Relaxed structures: SrPbZn2O2S2

A uniaxial stress strained SrPbZn2O2S2 along [11-20]. Positive strain is tensile. The atoms and the rest of the lattice relaxed, so that the only stress is the imposed one.

SrPbZn2O2S2 (P3m1), relaxed in r2SCAN+rVV10 (VASP):
{"group": "P3m1", "cell": {"a": 3.857, "c": 11.852}, "sites": [["O", "1c", "2/3", "1/3", 0.0661], ["O", "1c", "2/3", "1/3", 0.5736], ["Pb", "1b", "1/3", "2/3", 0.4945], ["S", "1a", 0, 0, 0.2973], ["S", "1b", "1/3", "2/3", 0.806], ["Sr", "1a", 0, 0, 0.9993], ["Zn", "1c", "2/3", "1/3", 0.2267], ["Zn", "1c", "2/3", "1/3", 0.7356]]}

SrPbZn2O2S2 (P3m1), -2.4% uniaxial strain along [11-20], relaxed in r2SCAN+rVV10 (VASP):
{"group": "Cm", "cell": {"a": 6.731, "b": 3.764, "c": 11.953, "beta": 90.13}, "sites": [["O", "2a", 0.3274, 0, 0.9328], ["O", "2a", 0.3392, 0, 0.4258], ["Pb", "2a", 0.1704, 0.5, 0.5063], ["S", "2a", 0.1655, 0.5, 0.1936], ["S", "2a", 0.4994, 0.5, 0.7021], ["Sr", "2a", 0.4991, 0.5, 0.0015], ["Zn", "2a", 0.3298, 0, 0.7736], ["Zn", "2a", 0.3358, 0, 0.2652]]}

SrPbZn2O2S2 (P3m1), -2.4% uniaxial strain along [11-20], relaxed in rev-vdW-DF2 (VASP):
{"group": "Cm", "cell": {"a": 6.76, "b": 3.78, "c": 12.03, "beta": 90.1}, "sites": [["O", "2a", 0.3274, 0, 0.9335], ["O", "2a", 0.3393, 0, 0.4262], ["Pb", "2a", 0.1702, 0.5, 0.5071], ["S", "2a", 0.166, 0.5, 0.1919], ["S", "2a", 0.4992, 0.5, 0.7008], ["Sr", "2a", 0.499, 0.5, 0.002], ["Zn", "2a", 0.3293, 0, 0.7741], ["Zn", "2a", 0.3363, 0, 0.2653]]}

SrPbZn2O2S2 (P3m1), -1.2% uniaxial strain along [11-20], relaxed in r2SCAN+rVV10 (VASP):
{"group": "Cm", "cell": {"a": 6.705, "b": 3.81, "c": 11.901, "beta": 90.05}, "sites": [["O", "2a", 0.3304, 0, 0.9335], ["O", "2a", 0.336, 0, 0.426], ["Pb", "2a", 0.1682, 0.5, 0.5059], ["S", "2a", 0.0003, 0, 0.7024], ["S", "2a", 0.1657, 0.5, 0.1936], ["Sr", "2a", 0.4996, 0.5, 0.0012], ["Zn", "2a", 0.3324, 0, 0.7735], ["Zn", "2a", 0.3341, 0, 0.2646]]}

SrPbZn2O2S2 (P3m1), -1.2% uniaxial strain along [11-20], relaxed in rev-vdW-DF2 (VASP):
{"group": "Cm", "cell": {"a": 6.735, "b": 3.827, "c": 11.98, "beta": 90.05}, "sites": [["O", "2a", 0.3305, 0, 0.934], ["O", "2a", 0.3362, 0, 0.4266], ["Pb", "2a", 0.1682, 0.5, 0.5067], ["S", "2a", 0.1663, 0.5, 0.1921], ["S", "2a", 0.4996, 0.5, 0.701], ["Sr", "2a", 0.4996, 0.5, 0.0016], ["Zn", "2a", 0.3314, 0, 0.7739], ["Zn", "2a", 0.3348, 0, 0.265]]}

SrPbZn2O2S2 (P3m1), +1.2% uniaxial strain along [11-20], relaxed in r2SCAN+rVV10 (VASP):
{"group": "Cm", "cell": {"a": 6.653, "b": 3.903, "c": 11.805, "beta": 90.06}, "sites": [["O", "2a", 0.1638, 0.5, 0.9342], ["O", "2a", 0.1694, 0.5, 0.4269], ["Pb", "2a", 0.335, 0, 0.5051], ["S", "2a", 0.0002, 0, 0.7029], ["S", "2a", 0.3323, 0, 0.1943], ["Sr", "2a", 0.4997, 0.5, 0.0001], ["Zn", "2a", 0.1656, 0.5, 0.773], ["Zn", "2a", 0.1673, 0.5, 0.2643]]}

SrPbZn2O2S2 (P3m1), +1.2% uniaxial strain along [11-20], relaxed in rev-vdW-DF2 (VASP):
{"group": "Cm", "cell": {"a": 6.683, "b": 3.92, "c": 11.882, "beta": 90.05}, "sites": [["O", "2a", 0.1639, 0.5, 0.9348], ["O", "2a", 0.1695, 0.5, 0.4274], ["Pb", "2a", 0.335, 0, 0.5059], ["S", "2a", 0.3329, 0, 0.1926], ["S", "2a", 0.4996, 0.5, 0.7015], ["Sr", "2a", 0.4997, 0.5, 0.0006], ["Zn", "2a", 0.1648, 0.5, 0.7734], ["Zn", "2a", 0.1679, 0.5, 0.2645]]}

SrPbZn2O2S2 (P3m1), +2.4% uniaxial strain along [11-20], relaxed in r2SCAN+rVV10 (VASP):
{"group": "Cm", "cell": {"a": 6.622, "b": 3.949, "c": 11.761, "beta": 90.13}, "sites": [["O", "2a", 0.1606, 0.5, 0.9343], ["O", "2a", 0.1731, 0.5, 0.4276], ["Pb", "2a", 0.3376, 0, 0.5048], ["S", "2a", 0.3327, 0, 0.1947], ["S", "2a", 0.4985, 0.5, 0.703], ["Sr", "2a", 0.4993, 0.5, 0.9995], ["Zn", "2a", 0.1619, 0.5, 0.7726], ["Zn", "2a", 0.1697, 0.5, 0.2644]]}

SrPbZn2O2S2 (P3m1), +2.4% uniaxial strain along [11-20], relaxed in rev-vdW-DF2 (VASP):
{"group": "Cm", "cell": {"a": 6.656, "b": 3.966, "c": 11.834, "beta": 90.11}, "sites": [["O", "2a", 0.161, 0.5, 0.9352], ["O", "2a", 0.1724, 0.5, 0.4278], ["Pb", "2a", 0.3366, 0, 0.5055], ["S", "2a", 0.3322, 0, 0.1929], ["S", "2a", 0.4995, 0.5, 0.7018], ["Sr", "2a", 0.4995, 0.5, 0], ["Zn", "2a", 0.1632, 0.5, 0.7732], ["Zn", "2a", 0.1689, 0.5, 0.2643]]}

SrPbZn2O2S2 (P3m1), +2.4% uniaxial strain along [11-20], other dimensions held, relaxed in r2SCAN+rVV10 (VASP):
{"group": "Cm", "cell": {"a": 6.68, "b": 3.949, "c": 11.853, "beta": 90.0}, "sites": [["O", "2a", 0.163, 0.5, 0.0659], ["O", "2a", 0.1702, 0.5, 0.5728], ["Pb", "2a", 0.335, 0, 0.4959], ["S", "2a", 0.0013, 0, 0.2964], ["S", "2a", 0.3312, 0, 0.8049], ["Sr", "2a", 0, 0, 0.0012], ["Zn", "2a", 0.1662, 0.5, 0.2269], ["Zn", "2a", 0.1664, 0.5, 0.7353]]}

SrPbZn2O2S2 (P3m1), +2.4% uniaxial strain along [11-20], other dimensions held, relaxed in rev-vdW-DF2 (VASP):
{"group": "Cm", "cell": {"a": 6.709, "b": 3.966, "c": 11.93, "beta": 90.0}, "sites": [["O", "2a", 0.1628, 0.5, 0.0652], ["O", "2a", 0.1706, 0.5, 0.5725], ["Pb", "2a", 0.3354, 0, 0.4951], ["S", "2a", 0.3324, 0, 0.8066], ["S", "2a", 0.4999, 0.5, 0.2977], ["Sr", "2a", 0.4998, 0.5, 0.0006], ["Zn", "2a", 0.1644, 0.5, 0.2264], ["Zn", "2a", 0.168, 0.5, 0.7352]]}
